Magnetic moments of Li4NiZnSi2 (P-3m1)

The starting structure is that of Li2ZnSi (P-3m1), with the Zn on one of its sites replaced by Ni.

Method
VASP relaxed the atoms and the lattice in PBE, with PBE PAW potentials (Li_sv, Si, Ni_pv, Zn), a 520 eV cutoff, Gaussian smearing of 0.1 eV and 8×8×2 k-points along the computed cell's own vectors. The spins are collinear and spin–orbit coupling is left out, so no moment has an orbital part. An atom's moment is the part within a sphere round it, so the atoms' moments needn't add up to the cell's.

Computing times, on virtual CPUs of a shared Intel Xeon server
Method | k-points | Work | Runs | Total CPU time
PBE (VASP) | 8×8×2 | 1 cell of 16 atoms, relaxed | 5 | 37 min
A total includes any relaxation, mostly from another method's geometry, and further runs for band edges, spin states, other properties or references, whose cells and meshes can differ.

The PBE formation energy is against the pure elements, each relaxed by the same method, and has no fitted corrections. In a test on known compounds, such values lay typically 0.05 eV per atom from measured enthalpies, and over 0.18 in one case of ten. It doesn't show whether the crystal is stable against other compounds.

Structure
The crystal is trigonal, P-3m1 (No. 164), with a = 4.074 Å, c = 16.420 Å. These and the sites are of the conventional cell, and the computed one has 16 atoms.

Element | Site | Position | Spin moment in PBE (μB)
Li | 2d | 1/3, 2/3, 0.2008 | 0.00
Li | 2d | 2/3, 1/3, 0.4572 | 0.00
Li | 2d | 2/3, 1/3, 0.2863 | 0.00
Li | 2d | 1/3, 2/3, 0.0388 | 0.00
Si | 2d | 2/3, 1/3, 0.1221 | 0.00
Si | 2d | 1/3, 2/3, 0.3749 | 0.00
Ni | 2c | 0, 0, 0.1155 | 0.00
Zn | 2c | 0, 0, 0.3696 | 0.00

Results
Property | Method and value
Net spin moment of the 16-atom cell | PBE gives 0.00 μB
Formation energy | PBE gives −0.269 eV/atom
Volume | PBE gives 14.75 Å³ per atom

In PBE the state given has no atom with a moment of 0.1 μB or more, and no gap or one of under 0.1 eV. Its spins started with sizes of 1.5 μB on Ni. The crystal was first relaxed from a start with parallel spins, and one other pattern of signs was then tried at that geometry. That ended with much the same moments as the first. An order that wasn't tried may lie lower. The relaxation kept the symmetry of the atoms and their starting spins. Any distortions of under 0.02 Å were then averaged out.